Computed properties of Ta2Co3Al (Cmmm)

Ta2Co3Al was built from Ti2Co3Al (Cmmm) by replacing Ti by Ta.

How was it computed?
Structure relaxed by r2SCAN in our DFT code. Relaxed separately: PBEsol (our DFT code) and the machine-learned potential PET-OMat-S.

Computing times, on virtual CPUs of a shared Intel Xeon server
Method | k-points | One run
r2SCAN (our DFT code) | 10×10×13 | 3.3 min on 1 CPU
PBEsol (our DFT code) | 10×10×13 | 1.9 min on 1 CPU
OFR2 (VASP) | 10×10×13 | not given
PET-OMat-S | n/a | 1.3 s on 1 CPU
PBEsol+DMFT (w2dynamics) | 12×8×8 | not given
One run is the wall time to compute the 6-atom cell from scratch, at fixed geometry with those k-points, plus any analysis of its bands, orbitals and charges, which differs between methods. DMFT's k-points and times are for primitive cells, which can have fewer atoms, and one run covers its bands and all the iterations of its loop.

A machine-learned potential finds that this structure, once disturbed, distorts and gains at least 38 meV per atom. The properties listed below are for a state with no moment on Co. The density of states is a broadened average over interpolated bands, and can be 20% or more from the value at the Fermi level itself.

Where are the atoms?
The crystal is orthorhombic (Cmmm). Its primitive cell in fractional coordinates:
a, b, c = 6.93, 6.93, 2.814 Å; α, β, γ = 90°, 90°, 144.44°
Al 0 0 0
Ta 0.6688 0.3312 0
Ta 0.3312 0.6688 0
Co 0.5 0.5 0.5
Co 0.8516 0.1484 0.5
Co 0.1484 0.8516 0.5

What does the calculation predict?
Property | r2SCAN | PBEsol | PET-OMat-S
Formation energy (eV/atom) | −0.169 | −0.289 | −0.286
Volume per atom (Å³) | 13.10 | 12.97 | 13.38
Density of states at E_F (states/eV per atom) | 0.86 | 0.96 | n/a
Highest phonon at Γ (cm⁻¹) | 396 | 385 | 381

It has no band gap in r2SCAN, and the states at the Fermi level are mainly Co d and Ta d. The hybrid HSE06 in our DFT code has no result, as its electronic state failed the program's own checks. The hybrid HISS in our DFT code has no result, as its electronic state failed the program's own checks. Dynamical mean-field theory (PBEsol+DMFT in w2dynamics; U = 7.3 eV and J = 0.88 eV on Co d) describes the paramagnet at 600 K. Such results depend on U and J. The paramagnet is a Fermi liquid. It has a mass enhancement of 1.4 and no large unscreened d moment.

What is known of its stability?
At 0 K, r2SCAN finds no imaginary vibration at the zone centre, though PBEsol finds it unstable against strain.